Tetragonal Ag2ScGaS4 from first principles

This crystal was derived from Cu2InGaS4 (I-42m) by replacing Cu by Ag, then replacing In by Sc.

How was it computed?
r2SCAN: meta-GGA DFT (VASP), gave the structure
G0W0@r2SCAN: many-body GW (VASP), at the r2SCAN geometry
PBEsol: plane-wave DFT (VASP), relaxed for itself

Computing times, on virtual CPUs of a shared Intel Xeon server
Method | k-points | One run
r2SCAN (VASP) | 6×6×6 | 4.8 min on 1 CPU
PBEsol (VASP) | 6×6×6 | 1.8 min on 1 CPU
LAK (VASP) | 6×6×6 | 7.2 min on 1 CPU
MVS (VASP) | 6×6×6 | 4.1 min on 1 CPU
CAM-B3LYP (VASP) | 3×3×3 | 5 min on 8 CPUs
HSE06 (VASP) | 3×3×3 | 5 min on 16 CPUs
G0W0@r2SCAN (VASP) | 3×3×3 | 14 min on 16 CPUs
evGW0@r2SCAN (VASP) | 3×3×3 | 23 min on 16 CPUs
One run is the wall time to compute the 8-atom cell from scratch, at fixed geometry with those k-points, plus any analysis of its bands, orbitals and charges, which differs between methods. Semilocal runs correct the energies, forces and stresses of HSE06 (VASP) for a coarse k-mesh, and a single run's time leaves them out.

The G0W0@r2SCAN gap is rough, as its basis and k-mesh aren't fully converged. The formation energy's elemental references include the S8 molecule.

What does the calculation predict?
Property | r2SCAN | G0W0@r2SCAN | PBEsol
Band gap (eV) | 1.72 | 2.73 | 1.33
Formation energy (eV/atom) | −0.943 | n/a | −0.793
Volume per atom (Å³) | 22.79 | n/a | 22.04
Mean static permittivity | n/a | n/a | 10.0

In r2SCAN the gap is direct; the valence edge is mainly S p and Ag d; the conduction edge is mainly Sc d and Ga s. The self-consistent evGW0@r2SCAN in the program VASP gives a band gap of 2.96 eV. CAM-B3LYP typically makes a semiconductor's gap 2.5 eV too wide. The hybrid CAM-B3LYP in the program VASP disagrees on the band gap, giving 5.29 eV.

What is known of its stability?
At 0 K, PBEsol finds no imaginary vibration at the zone centre.

Where are the atoms?
The crystal is tetragonal (I-42m). Its primitive cell in extended XYZ format, in Å:
8
Lattice="-2.8062 2.8062 5.7896 2.8062 -2.8062 5.7896 2.8062 2.8062 -5.7896" pbc="T T T"
S 1.326 -1.326 4.475
S 1.48 1.48 1.314
S -1.326 1.326 4.475
S 1.326 1.326 7.104
Ag 2.806 0 2.895
Ag 0 2.806 2.895
Ga 0 0 5.79
Sc 0 0 0